Relaxed structures: La2Ir2Ni

In La2Ir2Ni, a fraction x of the Ni atoms was replaced by Pd. Every composition used one cell of 10 atoms with 2 of these sites, and the atoms and the lattice relaxed.

La2Ir2Ni (C2/m), relaxed in HSE03:
{"group": "C2/m", "cell": {"a": 9.574, "b": 5.678, "c": 4.296, "beta": 116.64}, "sites": [["Ir", "4g", 0, 0.2428, 0], ["La", "4i", 0.1969, 0.5, 0.697], ["Ni", "2c", 0, 0, 0.5]]}

La4Ir4NiPd (C2/m), relaxed in PBEsol:
{"group": "C2/m", "cell": {"a": 9.547, "b": 5.56, "c": 8.833, "beta": 117.67}, "sites": [["Ir", "8j", 0.0049, 0.2511, 0.7405], ["La", "4i", 0.1968, 0.5, 0.0991], ["La", "4i", 0.2023, 0.5, 0.6], ["Ni", "2c", 0, 0, 0.5], ["Pd", "2a", 0, 0, 0]]}

La4Ir4NiPd (C2/m), relaxed in HSE03:
{"group": "C2/m", "cell": {"a": 9.594, "b": 5.648, "c": 8.896, "beta": 117.77}, "sites": [["Ir", "8j", 0.0046, 0.2494, 0.7408], ["La", "4i", 0.1987, 0.5, 0.1004], ["La", "4i", 0.2013, 0.5, 0.5991], ["Ni", "2c", 0, 0, 0.5], ["Pd", "2a", 0, 0, 0]]}

La4Ir4NiPd (C2/m), relaxed in HSE06:
{"group": "C2/m", "cell": {"a": 9.579, "b": 5.654, "c": 8.886, "beta": 117.78}, "sites": [["Ir", "8j", 0.0046, 0.249, 0.7409], ["La", "4i", 0.1988, 0.5, 0.1005], ["La", "4i", 0.2013, 0.5, 0.599], ["Ni", "2c", 0, 0, 0.5], ["Pd", "2a", 0, 0, 0]]}

La2Ir2Pd (C2/m), relaxed in r2SCAN:
{"group": "C2/m", "cell": {"a": 9.603, "b": 5.608, "c": 4.639, "beta": 118.87}, "sites": [["Ir", "4g", 0, 0.2612, 0], ["La", "4i", 0.2033, 0.5, 0.7033], ["Pd", "2c", 0, 0, 0.5]]}

La2Ir2Pd (C2/m), relaxed in PBEsol:
{"group": "C2/m", "cell": {"a": 9.533, "b": 5.536, "c": 4.579, "beta": 118.68}, "sites": [["Ir", "4g", 0, 0.2593, 0], ["La", "4i", 0.2023, 0.5, 0.7023], ["Pd", "2c", 0, 0, 0.5]]}

La2Ir2Pd (C2/m), relaxed in HSE06:
{"group": "C2/m", "cell": {"a": 9.57, "b": 5.614, "c": 4.629, "beta": 118.92}, "sites": [["Ir", "4g", 0, 0.2619, 0], ["La", "4i", 0.2036, 0.5, 0.7037], ["Pd", "2c", 0, 0, 0.5]]}
